Relaxed structures: Li6GeMoO8

One point defect at a time was put into Li6GeMoO8: Li vacancy (site 5 of 6); Mo-on-Li antisite (site 5 of 6); O interstitial. The perfect cell has 32 atoms. Its lattice was held, and the atoms relaxed.

A neutral Mo-on-Li antisite (site 5 of 6) in Li6GeMoO8 (P2), 32-atom cell, spin-polarized, relaxed in PBE (VASP):
32
Lattice="3.3325 0 4.9016 0 6.0781 0 -6.617 0 4.7082" pbc="T T T"
Mo 0 2.07 0
Ge 0 5.092 0
O 0.73 3.755 1.103
O 0.701 0.509 1.175
O -1.672 2.254 1.226
Li -3.308 2.58 2.354
Li -0.899 3.762 2.411
Li -3.308 5.218 2.354
Li -0.911 0.69 2.495
Li 1.666 2.693 2.451
Li 1.666 5.306 2.451
O -2.379 3.933 3.644
O -2.561 0.683 3.706
O 0.232 2.131 3.661
O -5.027 5.402 3.727
O -0.036 5.45 3.773
Li -4.062 3.884 4.687
Mo -4.173 0.903 4.775
Mo 0.889 0.903 4.834
Li -1.642 2.406 4.805
Ge -1.642 5.171 4.805
Li 0.778 3.884 4.923
O -3.249 5.45 5.837
O -0.724 0.683 5.904
O -3.516 2.131 5.949
O 1.743 5.402 5.883
O -0.905 3.933 5.966
Li -2.373 0.69 7.115
Li -2.385 3.762 7.199
O -3.985 0.509 8.435
O -1.612 2.254 8.384
O -4.014 3.755 8.507

A neutral O interstitial in Li6GeMoO8 (P2), 32-atom cell, relaxed in PBE (VASP):
33
Lattice="3.3325 0 4.9016 0 6.0781 0 -6.617 0 4.7082" pbc="T T T"
O 0.261 4.253 1.357
Li -0.816 0.57 2.405
Li -0.916 3.337 2.449
Li 1.578 5.15 2.446
O -4.773 1.988 3.487
O -2.433 3.756 3.531
O 0.113 2.093 3.646
O -5.104 5.323 3.639
O -2.556 0.445 3.675
O 2.417 0.639 3.767
O -0.125 5.461 3.83
Li -4.124 3.879 4.546
Ge -1.732 5.003 4.646
Ge 3.193 5.243 4.702
Mo -4.142 0.874 4.765
Li -1.682 2.347 4.791
Li 0.808 3.913 4.815
Mo 0.725 0.956 4.959
O -5.69 0.587 5.742
O -5.338 3.242 5.8
O -3.221 5.331 5.771
O 1.627 5.54 5.85
O -3.283 1.98 5.904
O -0.936 3.907 5.897
O -0.757 0.79 5.983
O 1.584 2.18 6.012
Li -2.413 0.617 7.146
Li -0.091 2.62 7.139
Li -2.562 3.906 7.085
Li 0.001 5.164 7.181
Li -4.76 2.343 7.339
O -4.081 3.871 8.424
Li -3.275 2.344 9.539
